Tetragonal LaZnSi from first principles

The starting structure is a calculated one from the Alexandria database (agm002188564).

The geometry is from r2SCAN (our DFT code, 500 eV cutoff) under symmetry constraints. Single-point runs followed with the hybrid HSE06 (our DFT code). Values from PBEsol (our DFT code) and the machine-learned potential PET-MAD-S 1.6 follow a separate relaxation.

Computing times, on virtual CPUs of a shared AMD EPYC server
Method | k-points | One run
r2SCAN (our DFT code) | 9×9×9 | 76 s on 1 CPU
r2SCAN (VASP) | 9×9×9 | not given
PBEsol (our DFT code) | 9×9×9 | 38 s on 1 CPU
r2SCAN+SOC (our DFT code) | 9×9×9 | 1.9 min on 2 CPUs
OFR2 (VASP) | 9×9×9 | not given
HSE06 (our DFT code) | 9×9×9 | 1.7 min on 8 CPUs
HISS (our DFT code) | 9×9×9 | 1.7 min on 8 CPUs
PET-MAD-S 1.6 | n/a | under 1 s on 1 CPU
One run is the wall time to compute the 6-atom cell from scratch, at fixed geometry with those k-points, plus any analysis of its bands, orbitals and charges, which differs between methods.

HSE06 tends to make a metal's bands too wide and its moments too large, so a GGA is often nearer to measurement. The density of states is a broadened average over interpolated bands, and can be 20% or more from the value at the Fermi level itself.

The crystal is tetragonal (I41md). Its primitive cell in extended XYZ format, in Å:
6
Lattice="-4.289 0 0 0 4.289 0 -2.1445 2.1445 -7.3358" pbc="T T T"
Si -4.289 4.289 -6.115
Si -4.289 2.144 -2.447
Zn -2.144 2.144 -1.218
Zn -4.289 2.144 -4.886
La -4.289 4.289 -0.001
La -2.144 4.289 -3.669

Formation energy (eV/atom): r2SCAN gives −0.706, PBEsol gives −0.651, PET-MAD-S 1.6 gives −0.719
Volume per atom (Å³): r2SCAN gives 22.49, PBEsol gives 21.66, PET-MAD-S 1.6 gives 22.59
Bulk modulus (GPa): PBEsol gives 83, PET-MAD-S 1.6 gives 60
Density of states at E_F (states/eV per atom): r2SCAN gives 0.66, HSE06 gives 0.53, PBEsol gives 0.75
Shear modulus (GPa): PBEsol gives 59, PET-MAD-S 1.6 gives 35
Debye temperature from elasticity (K): PBEsol gives 372, PET-MAD-S 1.6 gives 290
Highest phonon at Γ (cm⁻¹): PBEsol gives 319, PET-MAD-S 1.6 gives 264

It has no band gap in r2SCAN. It has none in HSE06 or HISS either.

At 0 K, PBEsol finds no imaginary vibration at the zone centre.